Relaxed structures: CoCuHg2

In CoCuHg2, every Co atom was replaced by Ni, Ru or Ir. Each began in the structure of CoCuHg2, and the atoms and the lattice relaxed within its symmetry.

RuCuHg2 (P4/mmm), held on the lattice of CoCuHg2, spin-polarized, relaxed in PBE (Quantum ESPRESSO):
{"group": "P4/mmm", "cell": {"a": 3.063, "c": 6.93}, "sites": [["Cu", "1b", 0, 0, 0.5], ["Hg", "2h", 0.5, 0.5, 0.2593], ["Ru", "1a", 0, 0, 0]]}
